Relaxed structures: ScN

In ScN, a fraction x of the Sc atoms was replaced by Zr. Every composition used one cell of 16 atoms with 8 of these sites, and the atoms and the lattice relaxed.

ZrScN2 (P4/mmm), relaxed in PBE (GPAW):
{"group": "P4/mmm", "cell": {"a": 3.214, "c": 4.535}, "sites": [["N", "1b", 0, 0, 0.5], ["N", "1c", 0.5, 0.5, 0], ["Sc", "1d", 0.5, 0.5, 0.5], ["Zr", "1a", 0, 0, 0]]}

Zr3ScN4 (Pm-3m), relaxed in PBE (GPAW):
{"group": "Pm-3m", "cell": {"a": 4.564}, "sites": [["N", "1b", 0.5, 0.5, 0.5], ["N", "3d", 0, 0, 0.5], ["Sc", "1a", 0, 0, 0], ["Zr", "3c", 0, 0.5, 0.5]]}
